Relaxed structures: Hf2Ti3CN4

Biaxial strain was applied to Hf2Ti3CN4 in the (0001) plane. Positive strain is tensile. The atoms and the rest of the lattice relaxed, so that the only stress is the imposed one.

Hf2Ti3CN4 (R3m), relaxed in PBE (VASP):
{"group": "R3m", "cell": {"a": 3.117, "c": 37.853}, "sites": [["C", "3a", 0, 0, 0.5043], ["Hf", "3a", 0, 0, 0.3968], ["Hf", "3a", 0, 0, 0.8027], ["N", "3a", 0, 0, 0.0987], ["N", "3a", 0, 0, 0.2987], ["N", "3a", 0, 0, 0.696], ["N", "3a", 0, 0, 0.9027], ["Ti", "3a", 0, 0, 0.2029], ["Ti", "3a", 0, 0, 0.6005], ["Ti", "3a", 0, 0, 0.9967]]}

Hf2Ti3CN4 (R3m), -1% biaxial strain in the (0001) plane, relaxed in PBE (VASP):
{"group": "R3m", "cell": {"a": 3.086, "c": 38.128}, "sites": [["C", "3a", 0, 0, 0.4956], ["Hf", "3a", 0, 0, 0.1973], ["Hf", "3a", 0, 0, 0.6031], ["N", "3a", 0, 0, 0.0974], ["N", "3a", 0, 0, 0.3041], ["N", "3a", 0, 0, 0.7013], ["N", "3a", 0, 0, 0.9012], ["Ti", "3a", 0, 0, 0.0032], ["Ti", "3a", 0, 0, 0.3995], ["Ti", "3a", 0, 0, 0.7972]]}

Hf2Ti3CN4 (R3m), -2% biaxial strain in the (0001) plane, relaxed in PBE (VASP):
{"group": "R3m", "cell": {"a": 3.054, "c": 38.406}, "sites": [["C", "3a", 0, 0, 0.5046], ["Hf", "3a", 0, 0, 0.397], ["Hf", "3a", 0, 0, 0.8026], ["N", "3a", 0, 0, 0.0989], ["N", "3a", 0, 0, 0.2986], ["N", "3a", 0, 0, 0.6957], ["N", "3a", 0, 0, 0.9026], ["Ti", "3a", 0, 0, 0.2028], ["Ti", "3a", 0, 0, 0.6004], ["Ti", "3a", 0, 0, 0.9968]]}

Hf2Ti3CN4 (R3m), -3% biaxial strain in the (0001) plane, relaxed in PBE (VASP):
{"group": "R3m", "cell": {"a": 3.023, "c": 38.687}, "sites": [["C", "3a", 0, 0, 0.5047], ["Hf", "3a", 0, 0, 0.3971], ["Hf", "3a", 0, 0, 0.8026], ["N", "3a", 0, 0, 0.099], ["N", "3a", 0, 0, 0.2986], ["N", "3a", 0, 0, 0.6955], ["N", "3a", 0, 0, 0.9026], ["Ti", "3a", 0, 0, 0.2027], ["Ti", "3a", 0, 0, 0.6004], ["Ti", "3a", 0, 0, 0.9968]]}

Hf2Ti3CN4 (R3m), -3% biaxial strain in the (0001) plane, other dimensions held, relaxed in PBE (VASP):
{"group": "R3m", "cell": {"a": 3.023, "c": 37.853}, "sites": [["C", "3a", 0, 0, 0.5048], ["Hf", "3a", 0, 0, 0.3969], ["Hf", "3a", 0, 0, 0.8026], ["N", "3a", 0, 0, 0.099], ["N", "3a", 0, 0, 0.2986], ["N", "3a", 0, 0, 0.6954], ["N", "3a", 0, 0, 0.9026], ["Ti", "3a", 0, 0, 0.203], ["Ti", "3a", 0, 0, 0.6004], ["Ti", "3a", 0, 0, 0.9967]]}
